Relaxed structures: YSc2In2N5

In YSc2In2N5, every Y atom was replaced by Ga or La. Each began in the structure of YSc2In2N5, and the atoms and the lattice relaxed within its symmetry.

YSc2In2N5 (C2/m), relaxed in LDA (Quantum ESPRESSO):
{"group": "C2/m", "cell": {"a": 10.579, "b": 3.26, "c": 7.955, "beta": 118.81}, "sites": [["In", "4i", 0.1982, 0, 0.2935], ["N", "2a", 0, 0, 0], ["N", "4i", 0.0987, 0.5, 0.3909], ["N", "4i", 0.1985, 0, 0.8153], ["Sc", "4i", 0.1023, 0.5, 0.9073], ["Y", "2c", 0, 0, 0.5]]}

GaSc2In2N5 (C2/m), relaxed in LDA (Quantum ESPRESSO):
{"group": "C2/m", "cell": {"a": 10.499, "b": 3.163, "c": 7.688, "beta": 119.61}, "sites": [["Ga", "2c", 0, 0, 0.5], ["In", "4i", 0.2029, 0, 0.2979], ["N", "2a", 0, 0, 0], ["N", "4i", 0.0935, 0.5, 0.4092], ["N", "4i", 0.1938, 0, 0.8032], ["Sc", "4i", 0.0982, 0.5, 0.8943]]}

LaSc2In2N5 (C2/m), relaxed in PBEsol (VASP):
{"group": "C2/m", "cell": {"a": 10.772, "b": 3.328, "c": 8.27, "beta": 117.8}, "sites": [["In", "4i", 0.1921, 0, 0.2837], ["La", "2c", 0, 0, 0.5], ["N", "2a", 0, 0, 0], ["N", "4i", 0.1001, 0.5, 0.3767], ["N", "4i", 0.202, 0, 0.8236], ["Sc", "4i", 0.1045, 0.5, 0.9134]]}

LaSc2In2N5 (C2/m), relaxed in LDA (Quantum ESPRESSO):
{"group": "C2/m", "cell": {"a": 10.644, "b": 3.295, "c": 8.215, "beta": 117.6}, "sites": [["In", "4i", 0.191, 0, 0.2809], ["La", "2c", 0, 0, 0.5], ["N", "2a", 0, 0, 0], ["N", "4i", 0.0993, 0.5, 0.3733], ["N", "4i", 0.202, 0, 0.8241], ["Sc", "4i", 0.1042, 0.5, 0.9127]]}

LaSc2In2N5 (C2/m), held on the lattice of YSc2In2N5, relaxed in r2SCAN (VASP):
{"group": "C2/m", "cell": {"a": 10.776, "b": 3.306, "c": 8.076, "beta": 118.9}, "sites": [["In", "4i", 0.1968, 0, 0.2901], ["La", "2c", 0, 0, 0.5], ["N", "2a", 0, 0, 0], ["N", "4i", 0.1047, 0.5, 0.3822], ["N", "4i", 0.2021, 0, 0.8229], ["Sc", "4i", 0.1032, 0.5, 0.9133]]}

LaSc2In2N5 (C2/m), held on the lattice of YSc2In2N5, relaxed in PBEsol (VASP):
{"group": "C2/m", "cell": {"a": 10.691, "b": 3.29, "c": 8.029, "beta": 118.85}, "sites": [["In", "4i", 0.1975, 0, 0.2899], ["La", "2c", 0, 0, 0.5], ["N", "2a", 0, 0, 0], ["N", "4i", 0.1041, 0.5, 0.382], ["N", "4i", 0.2007, 0, 0.8239], ["Sc", "4i", 0.1031, 0.5, 0.9135]]}

LaSc2In2N5 (C2/m), held on the lattice of YSc2In2N5, relaxed in LDA (Quantum ESPRESSO):
{"group": "C2/m", "cell": {"a": 10.58, "b": 3.26, "c": 7.956, "beta": 118.82}, "sites": [["In", "4i", 0.1974, 0, 0.2889], ["La", "2c", 0, 0, 0.5], ["N", "2a", 0, 0, 0], ["N", "4i", 0.1047, 0.5, 0.3807], ["N", "4i", 0.2006, 0, 0.8248], ["Sc", "4i", 0.1029, 0.5, 0.9134]]}
